Relaxed structures: Mn3RhN

Biaxial strain was applied to Mn3RhN in the (001) plane. Positive strain is tensile. The atoms and the rest of the lattice relaxed, so that the only stress is the imposed one.

Mn3RhN (Pm-3m), +1.2% biaxial strain in the (001) plane, relaxed in PBEsol (Quantum ESPRESSO) (doubtful):
{"group": "P4/mmm", "cell": {"a": 3.75, "c": 3.684}, "sites": [["Mn", "1c", 0.5, 0.5, 0], ["Mn", "2e", 0, 0.5, 0.5], ["N", "1d", 0.5, 0.5, 0.5], ["Rh", "1a", 0, 0, 0]]}

Mn3RhN (Pm-3m), +2.4% biaxial strain in the (001) plane, relaxed in PBEsol (Quantum ESPRESSO) (doubtful):
{"group": "P4/mmm", "cell": {"a": 3.795, "c": 3.663}, "sites": [["Mn", "1c", 0.5, 0.5, 0], ["Mn", "2e", 0, 0.5, 0.5], ["N", "1d", 0.5, 0.5, 0.5], ["Rh", "1a", 0, 0, 0]]}

Mn3RhN (Pm-3m), +3.6% biaxial strain in the (001) plane, relaxed in PBEsol (Quantum ESPRESSO) (doubtful):
{"group": "P4/mmm", "cell": {"a": 3.839, "c": 3.643}, "sites": [["Mn", "1c", 0.5, 0.5, 0], ["Mn", "2e", 0, 0.5, 0.5], ["N", "1d", 0.5, 0.5, 0.5], ["Rh", "1a", 0, 0, 0]]}

Mn3RhN (Pm-3m), +3.6% biaxial strain in the (001) plane, relaxed in PBE (GPAW) (doubtful):
{"group": "P4/mmm", "cell": {"a": 3.899, "c": 3.697}, "sites": [["Mn", "1c", 0.5, 0.5, 0], ["Mn", "2e", 0, 0.5, 0.5], ["N", "1d", 0.5, 0.5, 0.5], ["Rh", "1a", 0, 0, 0]]}

Mn3RhN (Pm-3m), +3.6% biaxial strain in the (001) plane, other dimensions held, relaxed in PBEsol (Quantum ESPRESSO) (doubtful):
{"group": "P4/mmm", "cell": {"a": 3.839, "c": 3.706}, "sites": [["Mn", "1c", 0.5, 0.5, 0], ["Mn", "2e", 0, 0.5, 0.5], ["N", "1d", 0.5, 0.5, 0.5], ["Rh", "1a", 0, 0, 0]]}
